Crystal record: CaV4Ag3O12 (Im-3)

The starting structure is that of CaCu3Mn4O12 (Im-3), with Mn replaced by V, and Cu replaced by Ag.

VASP relaxed the atoms and the lattice in PBE+U, with PBE PAW potentials (O, Ca_pv, V_pv, Ag), a 520 eV cutoff, Gaussian smearing of 0.05 eV, U = 3.25 eV on V d and 4×4×4 k-points along the computed cell's own vectors. r2SCAN was run once at that geometry, with no U, from the same starting spins. The spins are collinear and spin–orbit coupling is left out, so no moment has an orbital part. An atom's moment is the part within a sphere round it, so the atoms' moments needn't add up to the cell's. In a test, such moments on V to Ni lay typically 0.2 to 0.4 μB from measured ordered moments. In a test, a search of spin orders like the one below ended with antiparallel spins for three in four known antiferromagnets, and with parallel ones for seven in eight ferromagnets.

Computing times, on virtual CPUs of a shared Intel Xeon server
Method | k-points | Work | Runs | Total CPU time
PBE+U (VASP) | 4×4×4 | 1 cell of 20 atoms, relaxed | 7 | 7.2 h
r2SCAN (VASP) | 4×4×4 | 1 cell of 20 atoms, fixed geometry | 1 | 25 min
A total includes any relaxation, mostly from another method's geometry, and further runs for band edges, spin states, other properties or references, whose cells and meshes can differ.

A machine-learned potential finds that the relaxed structure, once disturbed, distorts and gains about 65 meV per atom or more. In a metal, r2SCAN tends to overstate moments. The PBE+U formation energy is against the pure elements, each relaxed by the same method but with no U on V. It includes the fitted corrections of Wang et al. (2021) that the Materials Project uses: −0.687 eV for each O and −1.700 eV for each V. In a test on known compounds, such values lay typically 0.05 eV per atom from measured enthalpies, and over 0.18 in one case of ten. It doesn't show whether the crystal is stable against other compounds.

Net spin moment of the 20-atom cell: PBE+U gives 1.00 μB, r2SCAN gives 1.00 μB
Formation energy: PBE+U gives −1.942 eV/atom
Volume: PBE+U gives 10.87 Å³ per atom

In PBE+U the state given has parallel spins, and no gap or one of under 0.1 eV. Its spins started with sizes of 3 μB on V. The crystal was first relaxed from a start with parallel spins, and two other patterns of signs were then tried at that geometry. The first state is the one given. The nearest other had antiparallel spins that cancel, and lay 40 meV per atom of V above it. An order that wasn't tried may lie lower. The relaxation kept the symmetry of the atoms and their starting spins. Any distortions of under 0.02 Å were then averaged out.

The crystal is cubic (Im-3). Its 20-atom cell in fractional coordinates:
a, b, c = 6.561, 6.561, 6.561 Å; α, β, γ = 109.47°, 109.47°, 109.47°
O 0.2048 0.9249 0.7201
O 0.2048 0.4848 0.2799
O 0.7952 0.5152 0.7201
O 0.2799 0.2048 0.4848
O 0.9249 0.7201 0.2048
O 0.0751 0.2799 0.7952
O 0.2799 0.7952 0.0751
O 0.4848 0.2799 0.2048
O 0.7952 0.0751 0.2799
O 0.7201 0.2048 0.9249
O 0.7201 0.7952 0.5152
O 0.5152 0.7201 0.7952
Ca 0 0 0
V 0.5 0.5 0.5
V 0 0.5 0
V 0 0 0.5
V 0.5 0 0
Ag 0.5 0.5 0
Ag 0.5 0 0.5
Ag 0 0.5 0.5

Spin moments in μB, in the same order of atoms:
PBE+U: −0.12 −0.12 −0.12 −0.12 −0.12 −0.12 −0.12 −0.12 −0.12 −0.12 −0.12 −0.12 0.00 0.75 0.75 0.75 0.75 −0.18 −0.18 −0.18
r2SCAN: −0.09 −0.09 −0.09 −0.09 −0.09 −0.09 −0.09 −0.09 −0.09 −0.09 −0.09 −0.09 0.00 0.61 0.61 0.61 0.61 −0.15 −0.15 −0.15